Cubic Mg2Ho3V6 from first principles

The starting structure is that of Y3Ni6Al2 (Im-3m), with Y replaced by Ho, Ni replaced by V, and Al replaced by Mg.

Method
VASP relaxed the atoms and the lattice in PBE, with PBE PAW potentials (Mg, V_pv, Ho_3), a 520 eV cutoff, Gaussian smearing of 0.1 eV and 4×4×4 k-points along the computed cell's own vectors. The spins are collinear and spin–orbit coupling is left out, so no moment has an orbital part. An atom's moment is the part within a sphere round it, so the atoms' moments needn't add up to the cell's. In a test, a search of spin orders like the one below ended with antiparallel spins for three in four known antiferromagnets, and with parallel ones for seven in eight ferromagnets.

Computing times, on virtual CPUs of a shared server
Method | k-points | Work | Runs | Total CPU time
PBE (VASP) | 4×4×4 | 1 cell of 22 atoms, relaxed | 5 | 7.7 h
A total includes any relaxation, mostly from another method's geometry, and further runs for band edges, spin states, other properties or references, whose cells and meshes can differ.

The 4f electrons of Ho are frozen in the core, as in Ho³⁺, so no computed moment includes theirs. By Hund's rules the free ion has 10 μB, from spin and orbit together, and a crystal's field can lower that. The PBE formation energy is against the pure elements, each relaxed by the same method, and has no fitted corrections. In a test on known compounds, such values lay typically 0.05 eV per atom from measured enthalpies, and over 0.18 in one case of ten.

Structure
The crystal is cubic (Im-3m). Its 22-atom cell in extended XYZ format, in Å:
22
Lattice="-4.7489 4.7489 4.7489 4.7489 -4.7489 4.7489 4.7489 4.7489 -4.7489" pbc="T T T"
Mg 2.374 2.374 2.374
Mg 2.374 -2.374 2.374
Mg -2.374 2.374 2.374
Mg 2.374 2.374 -2.374
V 1.278 1.278 4.749
V 1.278 4.749 1.278
V 3.471 0 3.471
V 1.278 4.749 -1.278
V 0 3.471 3.471
V 1.278 -1.278 4.749
V 4.749 1.278 -1.278
V -1.278 4.749 1.278
V 4.749 1.278 1.278
V 3.471 3.471 0
V 4.749 -1.278 1.278
V -1.278 1.278 4.749
Ho 0 0 7.076
Ho 0 7.076 0
Ho 0 0 2.422
Ho 7.076 0 0
Ho 0 2.422 0
Ho 2.422 0 0

Spin moments in μB, without the 4f electrons of Ho, in the same order of atoms:
PBE: 0.00 0.00 0.00 0.00 0.00 0.00 0.00 0.00 0.00 0.00 0.00 0.00 0.00 0.00 0.00 0.00 0.00 0.00 0.00 0.00 0.00 0.00

Results
Net spin moment of the 22-atom cell, without the 4f electrons of Ho: PBE gives 0.06 μB
Formation energy: PBE gives 0.323 eV/atom
Volume: PBE gives 19.47 Å³ per atom

In PBE the state given has no atom with a moment of 0.1 μB or more, and no gap or one of under 0.1 eV. Its spins started with sizes of 2.5 μB on V. The crystal was first relaxed from a start with parallel spins, and two other patterns of signs were then tried at that geometry. The first state is the one given. The nearest other had antiparallel spins that cancel, and lay within 1 meV per atom of V of it, above or below. So small a difference leaves the true order open. The relaxation kept the symmetry of the atoms and their starting spins. Any distortions of under 0.02 Å were then averaged out.

As the formation energy is positive, the crystal is unstable against its elements in this method.